Relaxed structures: ZrCoPt2

One point defect at a time was put into ZrCoPt2: Co vacancy; Zr vacancy. The perfect cell has 32 atoms. Its lattice was held, and the atoms relaxed.

A neutral Co vacancy in ZrCoPt2 (P4/mmm), 32-atom cell, spin-polarized, relaxed in r2SCAN:
{"group": "I4/mmm", "cell": {"a": 11.097, "c": 7.941}, "sites": [["Co", "2b", 0, 0, 0.5], ["Co", "4c", 0, 0.5, 0], ["Co", "8h", 0.2469, 0.2469, 0], ["Pt", "16k", 0.1248, 0.3752, 0.25], ["Pt", "16m", 0.1254, 0.1254, 0.2553], ["Zr", "8i", 0, 0.2442, 0], ["Zr", "8j", 0, 0.2527, 0.5]]}

A neutral Co vacancy in ZrCoPt2 (P4/mmm), 32-atom cell, spin-polarized, relaxed in PBEsol:
{"group": "I4/mmm", "cell": {"a": 10.97, "c": 7.898}, "sites": [["Co", "2b", 0, 0, 0.5], ["Co", "4c", 0, 0.5, 0], ["Co", "8h", 0.2464, 0.2464, 0], ["Pt", "16k", 0.1249, 0.3751, 0.25], ["Pt", "16m", 0.1253, 0.1253, 0.2546], ["Zr", "8i", 0, 0.2457, 0], ["Zr", "8j", 0, 0.2523, 0.5]]}

A neutral Co vacancy in ZrCoPt2 (P4/mmm), 32-atom cell, spin-polarized, relaxed in r2SCAN+rVV10:
{"group": "I4/mmm", "cell": {"a": 11.056, "c": 7.913}, "sites": [["Co", "2b", 0, 0, 0.5], ["Co", "4c", 0, 0.5, 0], ["Co", "8h", 0.247, 0.247, 0], ["Pt", "16k", 0.1248, 0.3752, 0.25], ["Pt", "16m", 0.1253, 0.1253, 0.2552], ["Zr", "8i", 0, 0.2441, 0], ["Zr", "8j", 0, 0.2527, 0.5]]}

A neutral Zr vacancy in ZrCoPt2 (P4/mmm), 32-atom cell, spin-polarized, relaxed in r2SCAN:
{"group": "I4/mmm", "cell": {"a": 11.097, "c": 7.941}, "sites": [["Co", "8i", 0, 0.2443, 0], ["Co", "8j", 0, 0.2515, 0.5], ["Pt", "16k", 0.1251, 0.3749, 0.25], ["Pt", "16m", 0.123, 0.123, 0.2442], ["Zr", "2b", 0, 0, 0.5], ["Zr", "4c", 0, 0.5, 0], ["Zr", "8h", 0.2451, 0.2451, 0.5]]}

A neutral Zr vacancy in ZrCoPt2 (P4/mmm), 32-atom cell, spin-polarized, relaxed in PBEsol:
{"group": "I4/mmm", "cell": {"a": 10.97, "c": 7.898}, "sites": [["Co", "8i", 0, 0.2467, 0], ["Co", "8j", 0, 0.2506, 0.5], ["Pt", "16k", 0.1253, 0.3747, 0.25], ["Pt", "16m", 0.1227, 0.1227, 0.2407], ["Zr", "2b", 0, 0, 0.5], ["Zr", "4c", 0, 0.5, 0], ["Zr", "8h", 0.244, 0.244, 0.5]]}

A neutral Zr vacancy in ZrCoPt2 (P4/mmm), 32-atom cell, spin-polarized, relaxed in r2SCAN+rVV10:
{"group": "I4/mmm", "cell": {"a": 11.056, "c": 7.913}, "sites": [["Co", "8i", 0, 0.2444, 0], ["Co", "8j", 0, 0.2514, 0.5], ["Pt", "16k", 0.1251, 0.3749, 0.25], ["Pt", "16m", 0.1229, 0.1229, 0.2435], ["Zr", "2b", 0, 0, 0.5], ["Zr", "4c", 0, 0.5, 0], ["Zr", "8h", 0.245, 0.245, 0.5]]}
